Relaxed structures: AgNiAsBr

Hydrostatic pressure was applied to AgNiAsBr. The atoms and the lattice relaxed at each pressure.

AgNiAsBr (R3m), at 1.5 GPa, relaxed in PBE (GPAW):
{"group": "R3m", "cell": {"a": 3.535, "c": 21.93}, "sites": [["Ag", "3a", 0, 0, 0.1445], ["As", "3a", 0, 0, 0.7284], ["Br", "3a", 0, 0, 0.2666], ["Ni", "3a", 0, 0, 0.0046]]}

AgNiAsBr (R3m), at 3 GPa, relaxed in PBE (GPAW):
{"group": "R3m", "cell": {"a": 3.495, "c": 21.925}, "sites": [["Ag", "3a", 0, 0, 0.1452], ["As", "3a", 0, 0, 0.7285], ["Br", "3a", 0, 0, 0.2661], ["Ni", "3a", 0, 0, 0.0042]]}

AgNiAsBr (R3m), at 4.5 GPa, relaxed in PBE (GPAW):
{"group": "R3m", "cell": {"a": 3.459, "c": 21.926}, "sites": [["Ag", "3a", 0, 0, 0.1458], ["As", "3a", 0, 0, 0.7287], ["Br", "3a", 0, 0, 0.2656], ["Ni", "3a", 0, 0, 0.0039]]}

AgNiAsBr (R3m), at 6 GPa, relaxed in PBE (GPAW):
{"group": "R3m", "cell": {"a": 3.427, "c": 21.93}, "sites": [["Ag", "3a", 0, 0, 0.1463], ["As", "3a", 0, 0, 0.7288], ["Br", "3a", 0, 0, 0.2652], ["Ni", "3a", 0, 0, 0.0036]]}
